Crystal record: EuGdBr5 (C2/c)

The starting structure is that of BaGdCl5 (C2/c), with Ba replaced by Eu, and Cl replaced by Br.

VASP relaxed the atoms and the lattice in PBE+U, with PBE PAW potentials (Br, Eu, Gd), a 520 eV cutoff, Gaussian smearing of 0.05 eV, U = 6 eV on Eu f, U = 6 eV on Gd f and 4×4×3 k-points along the computed cell's own vectors. The spins are collinear and spin–orbit coupling is left out, so no moment has an orbital part. An atom's moment is the part within a sphere round it, so the atoms' moments needn't add up to the cell's. In a test, a search of spin orders like the one below ended with antiparallel spins for three in four known antiferromagnets, and with parallel ones for seven in eight ferromagnets.

Computing times, on virtual CPUs of a shared Intel Xeon server
Method | k-points | Work | Runs | Total CPU time
PBE+U (VASP) | 4×4×3 | 1 cell of 14 atoms, relaxed | 7 | 21 h
A total includes any relaxation, mostly from another method's geometry, and further runs for band edges, spin states, other properties or references, whose cells and meshes can differ.

A machine-learned potential finds that the relaxed structure, once disturbed, distorts and gains about 42 meV per atom or more. The PBE+U formation energy is against the pure elements, each relaxed by the same method. It includes the fitted corrections of Wang et al. (2021) that the Materials Project uses: −0.534 eV for each Br. In a test on known compounds, such values lay typically 0.05 eV per atom from measured enthalpies, and over 0.18 in one case of ten. It doesn't show whether the crystal is stable against other compounds.

The crystal is monoclinic, C2/c (No. 15), with a = 5.825 Å, b = 20.105 Å, c = 7.221 Å, β = 95.0°. These and the sites are of the conventional cell, and the computed one has 14 atoms.

Element | Site | Position | Spin moment in PBE+U (μB)
Br | 4e | 0, 0.3709, 1/4 | −0.02
Br | 8f | 0.2449, 0.0366, 0.1054 | −0.02
Br | 8f | 0.0005, 0.1939, 0.0044 | −0.02
Eu | 4e | 0, 0.6756, 1/4 | 6.74
Gd | 4e | 0, 0.0784, 3/4 | 6.86

Net spin moment of the 14-atom cell: PBE+U gives 28.00 μB
Formation energy: PBE+U gives −2.279 eV/atom
Volume: PBE+U gives 30.09 Å³ per atom

In PBE+U the state given has parallel spins, and a gap at the computed k-points. Its spins started with sizes of 7 μB on Eu and 7 μB on Gd. The crystal was first relaxed from a start with parallel spins, and two other patterns of signs were then tried at that geometry. The first state is the one given. The nearest other had antiparallel spins that cancel, and lay within 1 meV per atom of Eu or Gd of it, above or below. So small a difference leaves the true order open. The relaxation kept the symmetry of the atoms and their starting spins. Any distortions of under 0.02 Å were then averaged out.